Relaxed structures: Mo5Ni4

In Mo5Ni4, every Mo atom was replaced by Co, Cu, Pd or W. Each began in the structure of Mo5Ni4, and the atoms and the lattice relaxed within its symmetry.

Mo5Ni4 (I4/mmm), relaxed in PBEsol (VASP):
{"group": "I4/mmm", "cell": {"a": 8.135, "c": 3.564}, "sites": [["Mo", "2a", 0, 0, 0], ["Mo", "8i", 0, 0.3202, 0], ["Ni", "8h", 0.1692, 0.1692, 0.5]]}

Co5Ni4 (I4/mmm), spin-polarized, relaxed in PBEsol (VASP):
{"group": "I4/mmm", "cell": {"a": 7.331, "c": 3.472}, "sites": [["Co", "2a", 0, 0, 0], ["Co", "8i", 0, 0.3354, 0], ["Ni", "8h", 0.1668, 0.1668, 0.5]]}

Cu5Ni4 (I4/mmm), held on the lattice of Mo5Ni4, spin-polarized, relaxed in PBEsol (VASP):
{"group": "I4/mmm", "cell": {"a": 8.135, "c": 3.564}, "sites": [["Cu", "2a", 0, 0, 0], ["Cu", "8i", 0, 0.3284, 0], ["Ni", "8h", 0.1683, 0.1683, 0.5]]}
